Relaxed structures: LiH2OBr

In LiH2OBr, every Br atom was replaced by Cl or I. Each began in the structure of LiH2OBr, and the atoms and the lattice relaxed within its symmetry.

LiH2OI (Cmcm), relaxed in PBEsol (VASP):
{"group": "Cmcm", "cell": {"a": 8.662, "b": 8.325, "c": 8.182}, "sites": [["H", "16h", 0.0898, 0.2944, 0.5539], ["I", "8g", 0.2467, 0.4657, 0.75], ["Li", "4a", 0, 0, 0], ["Li", "4c", 0, 0.2894, 0.25], ["O", "8f", 0, 0.2456, 0.0037]]}

LiH2OCl (Cmcm), held on the lattice of LiH2OBr, relaxed in PBEsol (VASP):
{"group": "Cmcm", "cell": {"a": 8.02, "b": 7.842, "c": 7.777}, "sites": [["Cl", "8g", 0.2337, 0.0532, 0.25], ["H", "16h", 0.0974, 0.3134, 0.5743], ["Li", "4a", 0, 0, 0], ["Li", "4c", 0, 0.2872, 0.25], ["O", "8f", 0, 0.2645, 0.5116]]}
